Relaxed structures: GaVO4

In GaVO4 at 15 GPa, every Ga atom was replaced by B, Fe or In. Each began in the structure of GaVO4, and the atoms and the lattice relaxed at 15 GPa within its symmetry.

BVO4 (Cmmm), at 15 GPa, relaxed in PBEsol (VASP):
{"group": "Cmmm", "cell": {"a": 5.824, "b": 6.094, "c": 2.534}, "sites": [["B", "2a", 0, 0, 0], ["O", "4h", 0.1807, 0, 0.5], ["O", "4i", 0, 0.2861, 0], ["V", "2c", 0, 0.5, 0.5]]}

FeVO4 (Cmmm), at 15 GPa, spin-polarized, relaxed in PBEsol (VASP):
{"group": "Cmmm", "cell": {"a": 6.17, "b": 6.194, "c": 2.723}, "sites": [["Fe", "2a", 0, 0, 0], ["O", "4h", 0.1997, 0, 0.5], ["O", "4i", 0, 0.2964, 0], ["V", "2c", 0, 0.5, 0.5]]}

InVO4 (Cmmm), at 15 GPa, relaxed in PBEsol (VASP):
{"group": "Cmmm", "cell": {"a": 6.477, "b": 6.604, "c": 2.947}, "sites": [["In", "2a", 0, 0, 0], ["O", "4h", 0.2232, 0, 0.5], ["O", "4i", 0, 0.3201, 0], ["V", "2c", 0, 0.5, 0.5]]}
